Relaxed structures: NaAg3S2

One point defect at a time was put into NaAg3S2: Ag-on-Na antisite; S vacancy; Ag vacancy. The perfect cell has 24 atoms. Its lattice was held, and the atoms relaxed.

NaAg3S2 (Fd-3m), relaxed in r2SCAN:
{"group": "Fd-3m", "origin": 2, "cell": {"a": 12.408}, "sites": [["Ag", "48f", 0.0466, 0.375, 0.875], ["Na", "16c", 0, 0, 0], ["S", "32e", 0.0141, 0.0141, 0.2359]]}

A neutral Ag-on-Na antisite in NaAg3S2 (Fd-3m), 24-atom cell, relaxed in r2SCAN:
{"group": "R-3m", "cell": {"a": 8.774, "c": 21.491}, "sites": [["Ag", "3a", 0, 0, 0], ["Ag", "18h", 0.0968, 0.5484, 0.3489], ["Ag", "18h", 0.1052, 0.5526, 0.0977], ["Na", "9d", 0, 0.5, 0.5], ["S", "6c", 0, 0, 0.2385], ["S", "18h", 0.0401, 0.52, 0.7557]]}

A neutral Ag-on-Na antisite in NaAg3S2 (Fd-3m), 24-atom cell, relaxed in PBEsol:
{"group": "R-3m", "cell": {"a": 8.659, "c": 21.21}, "sites": [["Ag", "3a", 0, 0, 0], ["Ag", "18h", 0.095, 0.5475, 0.3493], ["Ag", "18h", 0.105, 0.5525, 0.0974], ["Na", "9d", 0, 0.5, 0.5], ["S", "6c", 0, 0, 0.2387], ["S", "18h", 0.0414, 0.5207, 0.7555]]}

A neutral S vacancy in NaAg3S2 (Fd-3m), 24-atom cell, relaxed in r2SCAN:
{"group": "R3m", "cell": {"a": 8.774, "c": 21.491}, "sites": [["Ag", "9b", 0.0844, 0.5422, 0.4645], ["Ag", "9b", 0.1058, 0.2115, 0.0691], ["Ag", "9b", 0.218, 0.4361, 0.3541], ["Ag", "9b", 0.2195, 0.439, 0.6182], ["Na", "3a", 0, 0, 0.372], ["Na", "9b", 0.1682, 0.3363, 0.2094], ["S", "3a", 0, 0, 0.6064], ["S", "9b", 0.0353, 0.5176, 0.1251], ["S", "9b", 0.1844, 0.3689, 0.9538]]}

A neutral S vacancy in NaAg3S2 (Fd-3m), 24-atom cell, relaxed in PBEsol:
{"group": "R3m", "cell": {"a": 8.659, "c": 21.21}, "sites": [["Ag", "9b", 0.0848, 0.5424, 0.4619], ["Ag", "9b", 0.107, 0.214, 0.0698], ["Ag", "9b", 0.2175, 0.435, 0.3521], ["Ag", "9b", 0.2177, 0.4354, 0.6212], ["Na", "3a", 0, 0, 0.3735], ["Na", "9b", 0.0048, 0.5024, 0.8755], ["S", "3a", 0, 0, 0.6041], ["S", "9b", 0.0343, 0.5172, 0.1245], ["S", "9b", 0.1845, 0.3689, 0.9561]]}

A neutral Ag vacancy in NaAg3S2 (Fd-3m), 24-atom cell, relaxed in r2SCAN:
23
Lattice="0 6.2038 6.2038 6.2038 0 6.2038 6.2038 6.2038 0" pbc="T T T"
Ag 3.372 3.437 0.811
Ag 6.09 6.123 1.914
Ag 2.729 1.355 2.768
Ag 5.221 3.08 3.118
Ag 2.749 4.838 3.426
Na 4.588 7.702 4.509
Na 7.694 4.726 4.562
S 7.6 7.563 4.781
S 4.727 4.767 4.874
Ag 3.357 2.749 5.397
Ag 6.774 9.892 5.52
Ag 2.094 6.204 6.187
Ag 10.115 6.199 6.219
Ag 6.779 2.527 6.873
S 4.729 7.624 7.544
S 7.624 4.849 7.615
Na 7.689 7.687 7.836
S 10.706 7.957 7.822
S 7.782 10.623 7.829
Na 4.581 4.701 7.897
Ag 6.062 6.308 10.495
S 7.772 7.998 10.764
S 10.696 10.662 10.796

A neutral Ag vacancy in NaAg3S2 (Fd-3m), 24-atom cell, relaxed in PBEsol:
23
Lattice="0 6.1227 6.1227 6.1227 0 6.1227 6.1227 6.1227 0" pbc="T T T"
Ag 3.358 3.407 0.797
Ag 6.023 6.053 1.854
Ag 2.638 1.35 2.683
Ag 5.138 2.997 3.1
Ag 2.691 4.751 3.413
Na 4.524 7.589 4.431
Na 7.593 4.667 4.476
S 7.493 7.46 4.709
S 4.659 4.685 4.825
Ag 3.325 2.676 5.342
Ag 6.723 9.765 5.411
Ag 2.104 6.129 6.09
Ag 9.93 6.11 6.163
Ag 6.729 2.514 6.806
S 4.654 7.512 7.434
S 7.546 4.802 7.513
S 10.591 7.876 7.699
S 7.674 10.477 7.701
Na 4.521 4.649 7.816
Na 7.582 7.597 7.751
Ag 5.959 6.25 10.404
S 7.65 7.919 10.63
S 10.571 10.512 10.685
